Relaxed structures: MnPS3

One point defect at a time was put into MnPS3: Mn vacancy; H interstitial. The perfect cell has 30 atoms. Its lattice was held, and the atoms relaxed.

A neutral H interstitial in MnPS3 (C2/m), 30-atom cell, spin-polarized, relaxed in rev-vdW-DF2 (VASP):
31
Lattice="-1.0217 -5.1987 -6.3994 -1.0217 5.1987 -6.3994 7.9698 0 -6.4" pbc="T T T"
P 5.919 0 -17.825
H 5.947 -0.001 -16.388
S 5.985 0.001 -14.256
P 3.939 0 -13.897
P 3.926 0 -11.695
S 1.929 0 -11.269
S 4.92 -1.727 -11.227
S 4.921 1.726 -11.226
S 4.023 -3.486 -8.083
S 0.976 -1.712 -8.142
S 3.953 0 -8.119
S 0.977 1.713 -8.142
S 4.024 3.486 -8.083
S 7.006 -1.701 -8
S 7.006 1.701 -8.001
P 1.966 0 -7.642
Mn 1.952 -3.441 -6.513
Mn 4.983 -1.728 -6.486
Mn 4.983 1.727 -6.488
Mn 1.953 3.442 -6.512
Mn -1.013 -1.795 -6.435
Mn -1.014 1.795 -6.435
P 1.973 0 -5.427
S 0.031 -3.344 -4.964
S 5.845 0 -4.967
S 0.03 3.343 -4.964
S 2.958 -1.714 -4.906
S -0.015 0.001 -4.907
S 2.959 1.713 -4.907
S 1.967 0 -1.622
P 0.016 0 -0.956
